Relaxed structures: Sc2InGaO6

Biaxial strain was applied to Sc2InGaO6 in the (0001) plane. Positive strain is tensile. The atoms and the rest of the lattice relaxed, so that the only stress is the imposed one.

Sc2InGaO6 (P-3m1), -2% biaxial strain in the (0001) plane, relaxed in PBEsol (VASP):
{"group": "P-3m1", "cell": {"a": 3.3, "c": 12.559}, "sites": [["Ga", "1b", 0, 0, 0.5], ["In", "1a", 0, 0, 0], ["O", "2c", 0, 0, 0.2564], ["O", "2d", "1/3", "2/3", 0.5736], ["O", "2d", "1/3", "2/3", 0.9131], ["Sc", "2d", "1/3", "2/3", 0.7436]]}

Sc2InGaO6 (P-3m1), -1% biaxial strain in the (0001) plane, relaxed in PBEsol (VASP):
{"group": "P-3m1", "cell": {"a": 3.334, "c": 12.483}, "sites": [["Ga", "1b", 0, 0, 0.5], ["In", "1a", 0, 0, 0], ["O", "2c", 0, 0, 0.2563], ["O", "2d", "1/3", "2/3", 0.573], ["O", "2d", "1/3", "2/3", 0.914], ["Sc", "2d", "1/3", "2/3", 0.7437]]}

Sc2InGaO6 (P-3m1), +1% biaxial strain in the (0001) plane, relaxed in PBEsol (VASP):
{"group": "P-3m1", "cell": {"a": 3.401, "c": 12.322}, "sites": [["Ga", "1b", 0, 0, 0.5], ["In", "1a", 0, 0, 0], ["O", "2c", 0, 0, 0.2561], ["O", "2d", "1/3", "2/3", 0.5719], ["O", "2d", "1/3", "2/3", 0.9156], ["Sc", "2d", "1/3", "2/3", 0.7439]]}

Sc2InGaO6 (P-3m1), +2% biaxial strain in the (0001) plane, relaxed in PBEsol (VASP):
{"group": "P-3m1", "cell": {"a": 3.435, "c": 12.236}, "sites": [["Ga", "1b", 0, 0, 0.5], ["In", "1a", 0, 0, 0], ["O", "2c", 0, 0, 0.2561], ["O", "2d", "1/3", "2/3", 0.5713], ["O", "2d", "1/3", "2/3", 0.9164], ["Sc", "2d", "1/3", "2/3", 0.7439]]}

Sc2InGaO6 (P-3m1), +2% biaxial strain in the (0001) plane, other dimensions held, relaxed in PBEsol (VASP):
{"group": "P-3m1", "cell": {"a": 3.435, "c": 12.404}, "sites": [["Ga", "1b", 0, 0, 0.5], ["In", "1a", 0, 0, 0], ["O", "2c", 0, 0, 0.2559], ["O", "2d", "1/3", "2/3", 0.572], ["O", "2d", "1/3", "2/3", 0.9159], ["Sc", "2d", "1/3", "2/3", 0.7441]]}
